Orthorhombic NbV3Au2 from first principles

This crystal was built from Nb2Au (Fmmm) by replacing 75% of the Nb by V in an ordered pattern.

How was it computed?
We optimised the atoms and lattice with plane-wave r2SCAN in our DFT code, keeping the symmetry. We then ran RPA@r2SCAN (VASP) on the result. For comparison we relaxed it with PBEsol (our DFT code).

Computing times, on virtual CPUs of a shared AMD EPYC server
Method | k-points | One run
r2SCAN (our DFT code) | 10×9×9 | 2 min on 1 CPU
PBEsol (our DFT code) | 10×9×9 | 82 s on 1 CPU
TPSS (VASP) | 10×9×9 | not given
RPA@r2SCAN (VASP) | n/a | not given
One run is the wall time to compute the 6-atom cell from scratch, at fixed geometry with those k-points, plus any analysis of its bands, orbitals and charges, which differs between methods. The RPA's time for a cell covers about twenty starts of its program, on the primitive cell and several k-meshes, which count as one run.

The RPA's numerical error is about 5 meV per atom in a crystal with a clear gap and 15 in one without, or at times three times that, so it doesn't resolve smaller differences. The density of states is a broadened average over interpolated bands, and can be 20% or more from the value at the Fermi level itself.

What does the calculation predict?
Property | r2SCAN | PBEsol | RPA@r2SCAN
Formation energy (eV/atom) | −0.049 | −0.052 | −0.053
Volume per atom (Å³) | 15.38 | 15.05 | n/a
Bulk modulus (GPa) | 190 | 199 | n/a
Density of states within 0.4 eV of E_F (states/eV per atom) | 0.78 | 0.82 | n/a
Shear modulus (GPa) | 58 | 61 | n/a
Debye temperature from elasticity (K) | 303 | 310 | n/a

It has no band gap in r2SCAN, and the states at the Fermi level are mainly V d.

What is known of its stability?
At 0 K, PBEsol finds no imaginary vibration at the zone centre. Its r2SCAN energy of mixing from Nb2Au and V2Au in the Fmmm structure is +17 meV/atom. In RPA@r2SCAN (VASP), at the r2SCAN geometry, this crystal's energy of mixing from Nb2Au and V2Au in the Fmmm structure is 10.6 meV/atom.

Where are the atoms?
data_NbV3Au2
_symmetry_space_group_name_H-M 'Amm2'
_symmetry_Int_Tables_number 38
_cell_length_a 3.366
_cell_length_b 4.175
_cell_length_c 13.131
_cell_angle_alpha 90
_cell_angle_beta 90
_cell_angle_gamma 90
loop_
_atom_site_label
_atom_site_fract_x
_atom_site_fract_y
_atom_site_fract_z
V1 0.5 0 0.1727
V2 0 0 0.669
V3 0 0 0.323
Nb1 0.5 0 0.8292
Au1 0 0 0.0102
Au2 0.5 0 0.4958